Relaxed structures: Li7Pb2

One point defect at a time was put into Li7Pb2: Li vacancy (site 1 of 6); Li-on-Pb antisite (next to 13 Li and 1 Pb). The perfect cell has 36 atoms. Its lattice was held, and the atoms relaxed.

Li7Pb2 (Cmmm), relaxed in r2SCAN:
{"group": "Cmmm", "cell": {"a": 10.03, "b": 13.947, "c": 4.759}, "sites": [["Li", "2a", 0, 0, 0], ["Li", "2c", 0, 0.5, 0.5], ["Li", "4g", 0.1519, 0.5, 0], ["Li", "4j", 0, 0.1694, 0.5], ["Li", "8p", 0.1861, 0.1574, 0], ["Li", "8q", 0.1564, 0.338, 0.5], ["Pb", "4h", 0.1702, 0, 0.5], ["Pb", "4i", 0, 0.3171, 0]]}

A neutral Li vacancy (site 1 of 6) in Li7Pb2 (Cmmm), 36-atom cell, relaxed in r2SCAN:
{"group": "Immm", "cell": {"a": 9.518, "b": 10.03, "c": 13.947}, "sites": [["Li", "2b", 0, 0.5, 0.5], ["Li", "4f", 0.2416, 0, 0.5], ["Li", "4g", 0, 0.3518, 0], ["Li", "4h", 0, 0.1594, 0.5], ["Li", "8l", 0, 0.1595, 0.1419], ["Li", "8l", 0, 0.3071, 0.3354], ["Li", "8m", 0.2393, 0.5, 0.3267], ["Li", "16o", 0.2445, 0.3395, 0.1606], ["Pb", "4i", 0, 0, 0.3199], ["Pb", "4j", 0, 0.5, 0.1805], ["Pb", "8n", 0.2478, 0.1615, 0]]}

A neutral Li vacancy (site 1 of 6) in Li7Pb2 (Cmmm), 36-atom cell, relaxed in PBE:
{"group": "Immm", "cell": {"a": 9.526, "b": 10.123, "c": 13.974}, "sites": [["Li", "2b", 0, 0.5, 0.5], ["Li", "4f", 0.2435, 0, 0.5], ["Li", "4g", 0, 0.3519, 0], ["Li", "4h", 0, 0.1575, 0.5], ["Li", "8l", 0, 0.159, 0.1425], ["Li", "8l", 0, 0.3084, 0.3363], ["Li", "8m", 0.239, 0.5, 0.3268], ["Li", "16o", 0.2446, 0.3382, 0.1618], ["Pb", "4i", 0, 0, 0.3201], ["Pb", "4j", 0, 0.5, 0.1803], ["Pb", "8n", 0.2474, 0.163, 0]]}

A neutral Li-on-Pb antisite (next to 13 Li and 1 Pb) in Li7Pb2 (Cmmm), 36-atom cell, relaxed in r2SCAN:
{"group": "Imm2", "cell": {"a": 9.518, "b": 13.947, "c": 10.03}, "sites": [["Li", "2a", 0, 0, 0.3899], ["Li", "2a", 0, 0, 0.7538], ["Li", "2b", 0, 0.5, 0.2619], ["Li", "4c", 0.2412, 0.5, 0.7447], ["Li", "4c", 0.2446, 0, 0.9042], ["Li", "4c", 0.2475, 0.5, 0.0997], ["Li", "4d", 0, 0.1591, 0.9074], ["Li", "4d", 0, 0.1612, 0.5948], ["Li", "4d", 0, 0.1757, 0.2416], ["Li", "4d", 0, 0.3299, 0.7482], ["Li", "4d", 0, 0.3332, 0.4092], ["Li", "4d", 0, 0.3426, 0.0981], ["Li", "8e", 0.2395, 0.3368, 0.9376], ["Li", "8e", 0.2496, 0.1544, 0.0673], ["Pb", "2a", 0, 0, 0.0907], ["Pb", "2b", 0, 0.5, 0.5762], ["Pb", "2b", 0, 0.5, 0.9205], ["Pb", "8e", 0.2497, 0.1825, 0.7479]]}

A neutral Li-on-Pb antisite (next to 13 Li and 1 Pb) in Li7Pb2 (Cmmm), 36-atom cell, relaxed in PBE:
{"group": "Imm2", "cell": {"a": 9.526, "b": 13.974, "c": 10.123}, "sites": [["Li", "2a", 0, 0, 0.3941], ["Li", "2a", 0, 0, 0.7535], ["Li", "2b", 0, 0.5, 0.2587], ["Li", "4c", 0.2421, 0.5, 0.7467], ["Li", "4c", 0.2451, 0, 0.9033], ["Li", "4c", 0.2491, 0.5, 0.0986], ["Li", "4d", 0, 0.1602, 0.9086], ["Li", "4d", 0, 0.1611, 0.592], ["Li", "4d", 0, 0.1746, 0.2438], ["Li", "4d", 0, 0.3299, 0.7482], ["Li", "4d", 0, 0.3326, 0.41], ["Li", "4d", 0, 0.3403, 0.0964], ["Li", "8e", 0.2405, 0.3374, 0.9363], ["Li", "8e", 0.2494, 0.1546, 0.0682], ["Pb", "2a", 0, 0, 0.0901], ["Pb", "2b", 0, 0.5, 0.5752], ["Pb", "2b", 0, 0.5, 0.9225], ["Pb", "8e", 0.2494, 0.1818, 0.7481]]}
